Relaxed structures: InGaAl2O6

In InGaAl2O6, every In atom was replaced by Sc or Lu. Each began in the structure of InGaAl2O6, and the atoms and the lattice relaxed within its symmetry.

LuGaAl2O6 (R3), relaxed in PBE (VASP):
{"group": "R3", "cell": {"a": 5.081, "c": 13.817}, "sites": [["Al", "3a", 0, 0, 0.3459], ["Al", "3a", 0, 0, 0.6528], ["Ga", "3a", 0, 0, 0.1386], ["Lu", "3a", 0, 0, 0.8683], ["O", "9b", 0.0192, 0.6139, 0.9214], ["O", "9b", 0.0219, 0.3529, 0.4101]]}
